Computed properties of Ba2RuNbO6 (Fm-3m)

This crystal was derived from Sr2RuNbO6 (I4/m; itself made from SrRuO3 by substitution) by replacing Sr by Ba.

Method
VASP relaxed the cell in PBE, with PBE PAW potentials (O, Nb_sv, Ru_pv, Ba_sv_GW), a 520 eV cutoff, Gaussian smearing of 0.1 eV. A copy was also relaxed with the machine-learned potential SevenNet-l3i5.

Computing times, on virtual CPUs of a shared server
Method | k-points | One run
PBE (VASP) | 8×8×8 | 2.8 min on 4 CPUs
SCAN (VASP) | 8×8×8 | 8.9 min on 8 CPUs
SevenNet-l3i5 | n/a | under 1 s on 1 CPU
One run is the wall time to compute the 10-atom cell from scratch, at fixed geometry with those k-points, plus any analysis of its bands, orbitals and charges, which differs between methods.

The density of states is a broadened average over interpolated bands, and can be 20% or more from the value at the Fermi level itself. PBE often misses the gap of magnetic compounds like this one. Bulk Ba2RuNbO6 was computed with parallel spins. At its relaxed geometry under PBE, one antiparallel start ends about 55 meV per magnetic atom higher, and no other order was tried.

Structure
{"space_group": "Fm-3m (No. 225)", "abc_angstrom": [8.144, 8.144, 8.144], "angles": [90, 90, 90], "sites": [["O", "24e", 0, 0, 0.2469], ["Ba", "8c", 0.25, 0.25, 0.25], ["Nb", "4a", 0, 0, 0], ["Ru", "4b", 0, 0, 0.5]]}

Properties
Property | PBE | SevenNet-l3i5
Formation energy (eV/atom) | −2.453 | −2.342
Spin moment per atom (μB) | 0.10 | n/a
Volume per atom (Å³) | 13.50 | 13.90
Bulk modulus (GPa) | n/a | 166
Density of states at E_F (states/eV per atom) | 0.34 | n/a

It has no band gap in PBE, and the states at the Fermi level are mainly Ru d and O p.

Stability
At 0 K, SevenNet-l3i5 finds no imaginary vibration in a supercell of 80 atoms.